Crystal record: Cr3W2MoN6 (P3m1)

The starting structure is that of WN (P6_3mc), with 1/2 of the W replaced by Cr and 1/6 of the W replaced by Mo in one ordered arrangement.

How was it computed?
VASP relaxed the cell in PBE, with PBE PAW potentials (N, Cr_pv, Mo_sv, W_sv), a 520 eV cutoff, Gaussian smearing of 0.1 eV. That geometry also served for MS2 (VASP). A copy was also relaxed with the machine-learned potential PET-OMat-S.

Computing times, on virtual CPUs of a shared server
Method | k-points | One run
PBE (VASP) | 13×13×2 | 4.3 min on 8 CPUs
MS2 (VASP) | 13×13×2 | 12 min on 6 CPUs
PET-OMat-S | n/a | under 1 s on 1 CPU
One run is the wall time to compute the 12-atom cell from scratch, at fixed geometry with those k-points, plus any analysis of its bands, orbitals and charges, which differs between methods.

The density of states is a broadened average over interpolated bands, and can be 20% or more from the value at the Fermi level itself. The spins were started parallel, and another order may lie lower.

Where are the atoms?
data_Cr3W2MoN6
_symmetry_space_group_name_H-M 'P3m1'
_symmetry_Int_Tables_number 156
_cell_length_a 3.011
_cell_length_b 3.011
_cell_length_c 17.161
_cell_angle_alpha 90
_cell_angle_beta 90
_cell_angle_gamma 120
loop_
_atom_site_label
_atom_site_fract_x
_atom_site_fract_y
_atom_site_fract_z
N1 0 0 0.0152
N2 0.3333 0.6667 0.1627
N3 0 0 0.3495
N4 0.3333 0.6667 0.4968
N5 0 0 0.682
N6 0.3333 0.6667 0.8282
Cr1 0 0 0.126
Cr2 0 0 0.4605
Cr3 0 0 0.7914
Mo1 0.3333 0.6667 0.6133
W1 0.3333 0.6667 0.2794
W2 0.3333 0.6667 0.9449

What does the calculation predict?
Method | Formation energy (eV/atom) | Spin moment per atom (μB) | Volume per atom (Å³) | Density of states within 0.4 eV of E_F (states/eV per atom)
PBE | −0.330 | 0.44 | 11.23 | 0.50
PET-OMat-S | −0.370 | n/a | 11.16 | n/a
MS2 | n/a | 0.49 | n/a | 0.37

It has no band gap in PBE, and the states at the Fermi level are mainly Cr d and W d.

What is known of its stability?
At 0 K, PET-OMat-S finds it unstable, with imaginary vibration at the zone centre (down to 79i cm⁻¹).